Relaxed structures: Sc5In2N7

Biaxial strain was applied to Sc5In2N7 in the (001) plane. Positive strain is tensile. The atoms and the rest of the lattice relaxed, so that the only stress is the imposed one.

Sc5In2N7 (I4/mmm), relaxed in PBEsol (VASP):
{"group": "I4/mmm", "cell": {"a": 3.195, "c": 31.886}, "sites": [["In", "4e", 0, 0, 0.4271], ["N", "2b", 0, 0, 0.5], ["N", "4e", 0, 0, 0.0726], ["N", "4e", 0, 0, 0.2149], ["N", "4e", 0, 0, 0.3536], ["Sc", "2a", 0, 0, 0], ["Sc", "4e", 0, 0, 0.145], ["Sc", "4e", 0, 0, 0.2848]]}

Sc5In2N7 (I4/mmm), -0.75% biaxial strain in the (001) plane, relaxed in PBEsol (VASP):
{"group": "I4/mmm", "cell": {"a": 3.171, "c": 32.054}, "sites": [["In", "4e", 0, 0, 0.4271], ["N", "2b", 0, 0, 0.5], ["N", "4e", 0, 0, 0.0726], ["N", "4e", 0, 0, 0.215], ["N", "4e", 0, 0, 0.3534], ["Sc", "2a", 0, 0, 0], ["Sc", "4e", 0, 0, 0.1451], ["Sc", "4e", 0, 0, 0.2848]]}

Sc5In2N7 (I4/mmm), -1.5% biaxial strain in the (001) plane, relaxed in PBEsol (VASP):
{"group": "I4/mmm", "cell": {"a": 3.147, "c": 32.226}, "sites": [["In", "4e", 0, 0, 0.427], ["N", "2b", 0, 0, 0.5], ["N", "4e", 0, 0, 0.0727], ["N", "4e", 0, 0, 0.215], ["N", "4e", 0, 0, 0.3533], ["Sc", "2a", 0, 0, 0], ["Sc", "4e", 0, 0, 0.1453], ["Sc", "4e", 0, 0, 0.2847]]}

Sc5In2N7 (I4/mmm), -2.25% biaxial strain in the (001) plane, relaxed in PBEsol (VASP):
{"group": "I4/mmm", "cell": {"a": 3.123, "c": 32.402}, "sites": [["In", "4e", 0, 0, 0.4269], ["N", "2b", 0, 0, 0.5], ["N", "4e", 0, 0, 0.0728], ["N", "4e", 0, 0, 0.2151], ["N", "4e", 0, 0, 0.3531], ["Sc", "2a", 0, 0, 0], ["Sc", "4e", 0, 0, 0.1455], ["Sc", "4e", 0, 0, 0.2847]]}

Sc5In2N7 (I4/mmm), -2.25% biaxial strain in the (001) plane, other dimensions held, relaxed in PBEsol (VASP):
{"group": "I4/mmm", "cell": {"a": 3.123, "c": 31.886}, "sites": [["In", "4e", 0, 0, 0.427], ["N", "2b", 0, 0, 0.5], ["N", "4e", 0, 0, 0.0726], ["N", "4e", 0, 0, 0.215], ["N", "4e", 0, 0, 0.3535], ["Sc", "2a", 0, 0, 0], ["Sc", "4e", 0, 0, 0.1452], ["Sc", "4e", 0, 0, 0.2848]]}
